Crystal record: Ca2MnSi2O7 (P-421m)

The starting structure is that of Ca2ZnSi2O7 (P-421m), with Zn replaced by Mn.

Method
VASP relaxed the atoms and the lattice in PBE+U, with PBE PAW potentials (O, Si, Ca_pv, Mn_pv), a 520 eV cutoff, Gaussian smearing of 0.05 eV, U = 3.9 eV on Mn d and 3×3×5 k-points along the computed cell's own vectors. r2SCAN was run once at that geometry, with no U, from the same starting spins. The spins are collinear and spin–orbit coupling is left out, so no moment has an orbital part. An atom's moment is the part within a sphere round it, so the atoms' moments needn't add up to the cell's. In a test, such moments on V to Ni lay typically 0.2 to 0.4 μB from measured ordered moments. In a test, a search of spin orders like the one below ended with antiparallel spins for three in four known antiferromagnets, and with parallel ones for seven in eight ferromagnets.

Computing times, on virtual CPUs of a shared Intel Xeon server
Method | k-points | Work | Runs | Total CPU time
PBE+U (VASP) | 3×3×5 | 1 cell of 24 atoms, relaxed | 4 | 48 min
r2SCAN (VASP) | 3×3×5 | 1 cell of 24 atoms, fixed geometry | 1 | 30 min
A total includes any relaxation, mostly from another method's geometry, and further runs for band edges, spin states, other properties or references, whose cells and meshes can differ.

The PBE+U formation energy is against the pure elements, each relaxed by the same method but with no U on Mn. It includes the fitted corrections of Wang et al. (2021) that the Materials Project uses: −0.687 eV for each O and −1.668 eV for each Mn. In a test on known compounds, such values lay typically 0.05 eV per atom from measured enthalpies, and over 0.18 in one case of ten. It doesn't show whether the crystal is stable against other compounds.

Structure
The crystal is tetragonal (P-421m). Its 24-atom cell in extended XYZ format, in Å:
24
Lattice="8.0163 0 0 0 8.0163 0 0 0 5.1187" pbc="T T T"
O 5.535 3.371 3.901
O 2.481 4.645 3.901
O 3.371 2.481 1.217
O 4.645 5.535 1.217
O 7.379 1.527 3.901
O 6.489 7.379 1.217
O 1.527 0.637 1.217
O 0.637 6.489 3.901
O 6.822 2.814 1.182
O 5.202 6.822 3.937
O 4.008 0 0.972
O 0 4.008 4.147
O 1.194 5.202 1.182
O 2.814 1.194 3.937
Si 1.123 5.131 4.693
Si 2.885 1.123 0.426
Si 6.893 2.885 4.693
Si 5.131 6.893 0.426
Ca 1.424 2.584 2.642
Ca 2.584 6.592 2.477
Ca 5.433 1.424 2.477
Ca 6.592 5.433 2.642
Mn 0 0 0
Mn 4.008 4.008 0

Spin moments in μB, in the same order of atoms:
PBE+U: −0.02 −0.02 −0.02 −0.02 0.02 0.02 0.02 0.02 0.00 0.00 0.00 0.00 0.00 0.00 0.00 0.00 0.00 0.00 0.00 0.00 0.00 0.00 4.59 −4.59
r2SCAN: −0.04 −0.04 −0.04 −0.04 0.04 0.04 0.04 0.04 0.00 0.00 0.00 0.00 0.00 0.00 0.00 0.00 0.00 0.00 0.00 0.00 0.00 0.00 4.50 −4.50

Results
Net spin moment of the 24-atom cell: PBE+U gives 0.00 μB, r2SCAN gives 0.00 μB
Formation energy: PBE+U gives −3.187 eV/atom
Volume: PBE+U gives 13.71 Å³ per atom

In PBE+U the state given has antiparallel spins that cancel, and a gap at the computed k-points. Its spins started with sizes of 5 μB on Mn. The crystal was first relaxed from a start with parallel spins, and one other pattern of signs was then tried at that geometry. That lay 2 meV per atom of Mn below the first state, so it was relaxed in its turn and is the one given. The first had parallel spins, with a net moment of 10.00 μB for this cell. So small a difference leaves the true order open. The relaxation kept the symmetry of the atoms and their starting spins. Any distortions of under 0.02 Å were then averaged out.